Crystal record: SrCaCoMoO6 (P4/n)

This crystal was built from Sr2CoMoO6 (I4/m) by replacing 50% of the Sr by Ca in an ordered pattern, then rearranging the Ca and Sr atoms into a pattern of space group P4/n.

How was it computed?
We optimised the atoms and lattice with plane-wave r2SCAN in VASP, keeping the symmetry. For comparison we relaxed it with PBEsol (VASP).

Computing times, on virtual CPUs of a shared AMD EPYC server
Method | k-points | One run
r2SCAN (VASP) | 6×6×4 | not given
PBEsol (VASP) | 6×6×4 | not given
HSE06 (VASP) | 3×3×2 | not given
PBEsol+DMFT (w2dynamics) | 6×6×4 | 58 min on 8 CPUs
One run is the wall time to compute the 20-atom cell from scratch, at fixed geometry with those k-points, plus any analysis of its bands, orbitals and charges, which differs between methods. DMFT's k-points and times are for primitive cells, which can have fewer atoms, and one run covers its bands and all the iterations of its loop.

A machine-learned potential finds that this structure, once disturbed, distorts and gains at least 6 meV per atom. r2SCAN often misses the gap of magnetic compounds like this one. The density of states is a broadened average over interpolated bands, and can be 20% or more from the value at the Fermi level itself. Bulk SrCaCoMoO6 (P4/n order) was computed with parallel spins. At its relaxed geometry under PBEsol, one antiparallel start ends about 20 meV per magnetic atom higher, and no other order was tried. The k-mesh alone can make changes of about 3% in the density of states, so its trend here is hardly resolved.

What does the calculation predict?
Property | Method and value
Formation energy (eV/atom) | r2SCAN gives −2.534, PBEsol gives −2.318
Spin moment per atom (μB) | r2SCAN gives 0.30, PBEsol gives 0.30
Volume per atom (Å³) | r2SCAN gives 11.87, PBEsol gives 11.60
Density of states within 0.4 eV of E_F (states/eV per atom) | r2SCAN gives 0.18, PBEsol gives 0.36

It has no band gap in r2SCAN, and the states at the Fermi level are mainly Co d. Dynamical mean-field theory (PBEsol+DMFT in w2dynamics; U = 8.1 eV and J = 0.88 eV on Co d; U = 3.7 eV and J = 0.53 eV on Mo d; a static U of 8 eV on O p) describes the paramagnet at 600 K. Such results depend on U and J, and a gap is typically 0.6 eV off. The paramagnet is an insulator, whose states are 73% Co and Mo d just below the gap and 70% just above. It has a gap of about 1.5 eV and unscreened d moments of up to 2.8 μB.

What is known of its stability?
At 0 K, the machine-learned potential SevenNet-l3i5 finds it unstable, with imaginary vibration at the zone centre (down to 90i cm⁻¹).

Where are the atoms?
The crystal is tetragonal (P4/n). Its primitive cell in POSCAR format:
SrCaCoMoO6
1.0
0 5.4172 0
5.4172 0 0
0 0 -8.0886
O Co Ca Sr Mo
12 2 2 2 2
Direct
0 0 0.742
0.5 0.5 0.234
0 0 0.266
0.5 0.5 0.758
0.3109 0.2007 0.9922
0.8109 0.7007 0.5078
0.1891 0.2993 0.5078
0.6891 0.7993 0.9922
0.2007 0.6891 0.9922
0.7007 0.1891 0.5078
0.2993 0.8109 0.5078
0.7993 0.3109 0.9922
0 0 0.9974
0.5 0.5 0.5026
0.5 0 0.75
0 0.5 0.75
0 0.5 0.25
0.5 0 0.25
0 0 0.507
0.5 0.5 0.993